Relaxed structures: TaCrGaC

In TaCrGaC, one Ta atom in 8 was replaced by Zr or W. All runs used one cell of 32 atoms, in which the atoms and the lattice relaxed.

TaCrGaC (P-6m2), spin-polarized, relaxed in HSE06:
{"group": "P-6m2", "cell": {"a": 3.035, "c": 13.257}, "sites": [["C", "2h", "1/3", "2/3", 0.2348], ["Cr", "2g", 0, 0, 0.1599], ["Ga", "1b", 0, 0, 0.5], ["Ga", "1e", "2/3", "1/3", 0], ["Ta", "2i", "2/3", "1/3", 0.3335]]}

TaCrGaC (P-6m2), spin-polarized, relaxed in HSE12 (doubtful):
{"group": "P-6m2", "cell": {"a": 3.033, "c": 13.319}, "sites": [["C", "2h", "1/3", "2/3", 0.2366], ["Cr", "2g", 0, 0, 0.1605], ["Ga", "1b", 0, 0, 0.5], ["Ga", "1e", "2/3", "1/3", 0], ["Ta", "2i", "2/3", "1/3", 0.3345]]}

Zr substituting for Ta in TaCrGaC (P-6m2), 1 in 8, spin-polarized, relaxed in r2SCAN:
{"group": "P3m1", "cell": {"a": 6.092, "c": 13.113}, "sites": [["C", "1c", "2/3", "1/3", 0.231], ["C", "1c", "2/3", "1/3", 0.7692], ["C", "3d", 0.1642, 0.3285, 0.2288], ["C", "3d", 0.1671, 0.3343, 0.7691], ["Cr", "1a", 0, 0, 0.1562], ["Cr", "1a", 0, 0, 0.8428], ["Cr", "3d", 0.0006, 0.5003, 0.8418], ["Cr", "3d", 0.5001, 0.0003, 0.1574], ["Ga", "1a", 0, 0, 0.4996], ["Ga", "1b", "1/3", "2/3", 0.9997], ["Ga", "3d", 0.3347, 0.1673, 0.9997], ["Ga", "3d", 0.5061, 0.0121, 0.5023], ["Ta", "1b", "1/3", "2/3", 0.666], ["Ta", "3d", 0.3314, 0.1657, 0.3307], ["Ta", "3d", 0.3324, 0.1662, 0.6695], ["Zr", "1b", "1/3", "2/3", 0.3376]]}

Zr substituting for Ta in TaCrGaC (P-6m2), 1 in 8, spin-polarized, relaxed in PBEsol:
{"group": "P3m1", "cell": {"a": 6.042, "c": 12.773}, "sites": [["C", "1c", "2/3", "1/3", 0.2267], ["C", "1c", "2/3", "1/3", 0.7736], ["C", "3d", 0.1652, 0.3304, 0.2253], ["C", "3d", 0.1673, 0.3346, 0.7733], ["Cr", "1a", 0, 0, 0.153], ["Cr", "1a", 0, 0, 0.8449], ["Cr", "3d", 0.0004, 0.5002, 0.1548], ["Cr", "3d", 0.0007, 0.5003, 0.8442], ["Ga", "1a", 0, 0, 0.4997], ["Ga", "1b", "1/3", "2/3", 0.9997], ["Ga", "3d", 0.3349, 0.1675, 0.9994], ["Ga", "3d", 0.5056, 0.0111, 0.5022], ["Ta", "1b", "1/3", "2/3", 0.6707], ["Ta", "3d", 0.3322, 0.1661, 0.3263], ["Ta", "3d", 0.3329, 0.1665, 0.6739], ["Zr", "1b", "1/3", "2/3", 0.3338]]}

Zr substituting for Ta in TaCrGaC (P-6m2), 1 in 8, spin-polarized, relaxed in HSE06:
{"group": "P3m1", "cell": {"a": 6.115, "c": 13.199}, "sites": [["C", "1c", "2/3", "1/3", 0.2346], ["C", "1c", "2/3", "1/3", 0.7656], ["C", "3d", 0.1641, 0.3282, 0.2328], ["C", "3d", 0.1671, 0.3341, 0.7654], ["Cr", "1a", 0, 0, 0.1583], ["Cr", "1a", 0, 0, 0.8404], ["Cr", "3d", 0.0003, 0.5002, 0.1604], ["Cr", "3d", 0.0008, 0.5004, 0.8394], ["Ga", "1a", 0, 0, 0.4994], ["Ga", "1b", "1/3", "2/3", 0], ["Ga", "3d", 0.335, 0.1675, 0.9997], ["Ga", "3d", 0.5053, 0.0107, 0.5021], ["Ta", "1b", "1/3", "2/3", 0.6644], ["Ta", "3d", 0.331, 0.1655, 0.3318], ["Ta", "3d", 0.3322, 0.1661, 0.668], ["Zr", "1b", "1/3", "2/3", 0.3387]]}

Zr substituting for Ta in TaCrGaC (P-6m2), 1 in 8, spin-polarized, relaxed in HSE12:
{"group": "P3m1", "cell": {"a": 6.112, "c": 13.267}, "sites": [["C", "1c", "2/3", "1/3", 0.2367], ["C", "1c", "2/3", "1/3", 0.7636], ["C", "3d", 0.1641, 0.3281, 0.2348], ["C", "3d", 0.1671, 0.3341, 0.7634], ["Cr", "1a", 0, 0, 0.1584], ["Cr", "1a", 0, 0, 0.8401], ["Cr", "3d", 0.0003, 0.5001, 0.1612], ["Cr", "3d", 0.0005, 0.5003, 0.8389], ["Ga", "1a", 0, 0, 0.4993], ["Ga", "1b", "1/3", "2/3", 0.0001], ["Ga", "3d", 0.3356, 0.1678, 0.9998], ["Ga", "3d", 0.5055, 0.0109, 0.5021], ["Ta", "1b", "1/3", "2/3", 0.6629], ["Ta", "3d", 0.3302, 0.1651, 0.3326], ["Ta", "3d", 0.3315, 0.1657, 0.667], ["Zr", "1b", "1/3", "2/3", 0.3399]]}

W substituting for Ta in TaCrGaC (P-6m2), 1 in 8, spin-polarized, relaxed in r2SCAN:
{"group": "P3m1", "cell": {"a": 6.028, "c": 13.151}, "sites": [["C", "1c", "2/3", "1/3", 0.2309], ["C", "1c", "2/3", "1/3", 0.7686], ["C", "3d", 0.1664, 0.3328, 0.7689], ["C", "3d", 0.1682, 0.3364, 0.2332], ["Cr", "1a", 0, 0, 0.1563], ["Cr", "1a", 0, 0, 0.8419], ["Cr", "3d", 0.0012, 0.5006, 0.1576], ["Cr", "3d", 0.5003, 0.0007, 0.8428], ["Ga", "1a", 0, 0, 0.5003], ["Ga", "1b", "1/3", "2/3", 0.0003], ["Ga", "3d", 0.0061, 0.503, 0.4987], ["Ga", "3d", 0.3336, 0.1668, 0.9999], ["Ta", "1b", "1/3", "2/3", 0.6687], ["Ta", "3d", 0.3338, 0.1669, 0.6665], ["Ta", "3d", 0.3343, 0.1671, 0.3328], ["W", "1b", "1/3", "2/3", 0.3321]]}

W substituting for Ta in TaCrGaC (P-6m2), 1 in 8, spin-polarized, relaxed in PBEsol:
{"group": "P3m1", "cell": {"a": 6.006, "c": 12.754}, "sites": [["C", "1c", "2/3", "1/3", 0.228], ["C", "1c", "2/3", "1/3", 0.772], ["C", "3d", 0.1661, 0.3323, 0.7722], ["C", "3d", 0.167, 0.334, 0.2286], ["Cr", "1a", 0, 0, 0.1566], ["Cr", "1a", 0, 0, 0.8434], ["Cr", "3d", 0.0004, 0.5002, 0.1577], ["Cr", "3d", 0.5002, 0.0004, 0.8433], ["Ga", "1a", 0, 0, 0.5], ["Ga", "1b", "1/3", "2/3", 0.0002], ["Ga", "3d", 0.0058, 0.5029, 0.4986], ["Ga", "3d", 0.3337, 0.1668, 0.0004], ["Ta", "1b", "1/3", "2/3", 0.6726], ["Ta", "3d", 0.3335, 0.1667, 0.6703], ["Ta", "3d", 0.334, 0.167, 0.3292], ["W", "1b", "1/3", "2/3", 0.3263]]}

W substituting for Ta in TaCrGaC (P-6m2), 1 in 8, spin-polarized, relaxed in HSE06:
{"group": "P3m1", "cell": {"a": 6.049, "c": 13.281}, "sites": [["C", "1c", "2/3", "1/3", 0.2349], ["C", "1c", "2/3", "1/3", 0.7643], ["C", "3d", 0.1665, 0.333, 0.7647], ["C", "3d", 0.1686, 0.3372, 0.2376], ["Cr", "1a", 0, 0, 0.159], ["Cr", "1a", 0, 0, 0.8392], ["Cr", "3d", 0.0015, 0.5007, 0.1601], ["Cr", "3d", 0.5003, 0.0006, 0.8399], ["Ga", "1a", 0, 0, 0.5006], ["Ga", "1b", "1/3", "2/3", 0], ["Ga", "3d", 0.0055, 0.5028, 0.4987], ["Ga", "3d", 0.3334, 0.1667, 0], ["Ta", "1b", "1/3", "2/3", 0.6672], ["Ta", "3d", 0.3338, 0.1669, 0.6649], ["Ta", "3d", 0.3341, 0.1671, 0.3344], ["W", "1b", "1/3", "2/3", 0.3342]]}

W substituting for Ta in TaCrGaC (P-6m2), 1 in 8, spin-polarized, relaxed in HSE12 (doubtful):
{"group": "P3m1", "cell": {"a": 6.042, "c": 13.335}, "sites": [["C", "1c", "2/3", "1/3", 0.2362], ["C", "1c", "2/3", "1/3", 0.7628], ["C", "3d", 0.1665, 0.333, 0.7633], ["C", "3d", 0.1687, 0.3374, 0.2389], ["Cr", "1a", 0, 0, 0.1592], ["Cr", "1a", 0, 0, 0.8388], ["Cr", "3d", 0.0015, 0.5007, 0.1605], ["Cr", "3d", 0.5003, 0.0006, 0.8396], ["Ga", "1a", 0, 0, 0.5007], ["Ga", "1b", "1/3", "2/3", 0], ["Ga", "3d", 0.0053, 0.5026, 0.4987], ["Ga", "3d", 0.3333, 0.1666, 0.9999], ["Ta", "1b", "1/3", "2/3", 0.6665], ["Ta", "3d", 0.3337, 0.1669, 0.6641], ["Ta", "3d", 0.3341, 0.167, 0.3352], ["W", "1b", "1/3", "2/3", 0.3354]]}
